Computed properties of V2MnAl (P42/mmc)

V2MnAl was modelled from V2MoAl (P42/mmc) by replacing Mo by Mn.

Method
Structure relaxed by r2SCAN in the program VASP. Relaxed separately: PBEsol (GPAW), the machine-learned potential PET-OMat-S and LAK (VASP).

Computing times, on virtual CPUs of a shared Intel Xeon server
Method | k-points | One run
r2SCAN (VASP) | 7×7×7 | not given
PBEsol (GPAW) | 7×7×7 | 2.5 min on 2 CPUs
LAK (VASP) | 7×7×7 | not given
PET-OMat-S | n/a | under 1 s on 1 CPU
One run is the wall time to compute the 8-atom cell from scratch, at fixed geometry with those k-points, plus any analysis of its bands, orbitals and charges, which differs between methods.

The properties listed below are for a state with no moment on Mn. The formation energy's elemental references include antiferromagnetic fcc Mn. Optical values are for the mean permittivity over polarisations, from direct transitions, broadened by 0.1 eV or more, and lack excitons, local fields and phonons. They have a k-mesh of their own (14×14×14), which can leave them a few per cent off. Free electrons have Gaussian fillings of 0.2 eV here, and an assumed damping of 0.1 eV. In tests on known metals, the reflectance of orange or red light was typically 5 points off, but up to 30 in coloured ones such as copper and gold. In tests on known crystals, the index and extinction at 193 nm were typically 0.1 off, and at times 0.6. The density of states is a broadened average over interpolated bands, and can be 20% or more from the value at the Fermi level itself.

Structure
The crystal is tetragonal (P42/mmc). Its primitive cell in POSCAR format:
V2MnAl
1.0
3.2775 0 3.2775
3.2775 0 -3.2775
0 4.7032 0
Al V Mn
2 4 2
Direct
0 0.5 0
0.5 0 0.5
0.2497 0 0
0.7503 0 0
0 0.2497 0.5
0 0.7503 0.5
0.5 0.5 0.25
0.5 0.5 0.75

Stability
At 0 K, PET-OMat-S finds no imaginary vibration in a supercell of 64 atoms.

Properties
Formation energy (eV/atom): r2SCAN gives −0.130, PBEsol gives −0.223, PET-OMat-S gives −0.193, LAK gives −0.008
Volume per atom (Å³): r2SCAN gives 12.63, PBEsol gives 12.52, PET-OMat-S gives 12.84, LAK gives 13.04
Reflectance at 589 nm (%): r2SCAN gives 65.1, PBEsol gives 61.9
Refractive index at 589 nm: r2SCAN gives 3.87, PBEsol gives 3.41
Extinction coefficient at 193 nm: r2SCAN gives 1.92, PBEsol gives 2.05
Bulk modulus (GPa): PET-OMat-S gives 160
Density of states at E_F (states/eV per atom): r2SCAN gives 0.56, PBEsol gives 0.63, LAK gives 0.51

It has no band gap in r2SCAN, and the states at the Fermi level are mainly V d and Mn d.